PtZnPb2O6 (R3)

PtZnPb2O6 was derived from PtNiPb2O6 (R3) by replacing Ni by Zn.

How was it computed?
Structure relaxed by r2SCAN in the program VASP. Also run on that structure: the hybrid HSE06 (VASP). Relaxed separately: PBEsol (VASP) and the machine-learned potential PET-OMat-S.

Computing times, on virtual CPUs of a shared Intel Xeon server
Method | k-points | One run
r2SCAN (VASP) | 7×7×7 | not given
r2SCAN (GPAW) | 7×7×7 | 8.6 min on 8 CPUs
PBEsol (VASP) | 7×7×7 | not given
mTASK (VASP) | 7×7×7 | not given
HSE06 (VASP) | 6×6×6 | not given
PET-OMat-S | n/a | under 1 s on 1 CPU
One run is the wall time to compute the 10-atom cell from scratch, at fixed geometry with those k-points, plus any analysis of its bands, orbitals and charges, which differs between methods. HSE06 (VASP) takes its exact exchange from every second k-point along each axis.

Spin-orbit coupling is left out of the properties listed below, though the crystal holds Pb and Pt.

Where are the atoms?
{"space_group": "R3 (No. 146, hexagonal axes)", "abc_angstrom": [5.595, 5.595, 14.228], "angles": [90, 90, 120], "sites": [["O", "9b", 0.2913, 0.3504, 0.2872], ["O", "9b", 0.3258, 0.0874, 0.1122], ["Zn", "3a", 0, 0, 0.2214], ["Pt", "3a", 0, 0, 0.7051], ["Pb", "3a", 0, 0, 0.002], ["Pb", "3a", 0, 0, 0.4768]]}

Zn has 6 O at 2.04 to 2.25 Å; Pt has 6 O at 2.00 to 2.05 Å; Pb has 6 O at 2.26 to 2.64 Å.

What does the calculation predict?
Property | Method and value
Band gap (eV) | r2SCAN gives 0.21, HSE06 gives 0.90, PBEsol gives 0.00
Formation energy (eV/atom) | r2SCAN gives −1.052, PBEsol gives −0.976
Volume per atom (Å³) | r2SCAN gives 12.86, PBEsol gives 12.67, PET-OMat-S gives 13.46
Bulk modulus (GPa) | PET-OMat-S gives 58

What is known of its stability?
At 0 K, PET-OMat-S finds no imaginary vibration in a supercell of 80 atoms.